Monoclinic Pb5Sn3Se8 from first principles

The starting structure is that of PbSe (Fm-3m), with 3/8 of the Pb replaced by Sn in one ordered arrangement.

r2SCAN: meta-GGA DFT (VASP), gave the structure
PBEsol: plane-wave DFT (VASP), relaxed for itself
PET-OMat-S: machine-learned potential, relaxed for itself

Computing times, on virtual CPUs of a shared server
Method | k-points | One run
r2SCAN (VASP) | 3×4×3 | not given
r2SCAN (GPAW) | 3×4×3 | 9.8 min on 8 CPUs
PBEsol (VASP) | 3×4×3 | not given
TPSS (VASP) | 3×4×3 | not given
PET-OMat-S | n/a | under 1 s on 1 CPU
One run is the wall time to compute the 16-atom cell from scratch, at fixed geometry with those k-points, plus any analysis of its bands, orbitals and charges, which differs between methods.

Spin-orbit coupling is left out of the properties listed below, though the crystal holds Pb.

The crystal is monoclinic (P2/m). Its primitive cell in POSCAR format:
Pb5Sn3Se8
1.0
8.6566 0 0.0005
0 6.1426 0
-4.3277 0 8.6347
Se Sn Pb
8 3 5
Direct
0.7593 0.5 0.9998
0.878 0 0.7465
0 0.5 0.5
0.122 0 0.2535
0.2407 0.5 0.0002
0.3689 0 0.7473
0.5 0.5 0.5
0.6311 0 0.2527
0.8757 0.5 0.7482
0 0 0.5
0.1243 0.5 0.2518
0.2491 0 0.0024
0.3745 0.5 0.7509
0.5 0 0.5
0.6255 0.5 0.2491
0.7509 0 0.9976

Sn has 6 Se at 3.00 to 3.07 Å; Pb has 6 Se at 3.05 to 3.11 Å.

Property | r2SCAN | PBEsol | PET-OMat-S
Band gap (eV) | 0.05 | 0.00 | n/a
Formation energy (eV/atom) | −0.573 | −0.501 | −0.516
Volume per atom (Å³) | 28.70 | 27.59 | 29.21

The r2SCAN gap is so narrow that the bands may be crossed or inverted.

At 0 K, PET-OMat-S finds it unstable, with imaginary vibration at the zone centre (down to 49i cm⁻¹).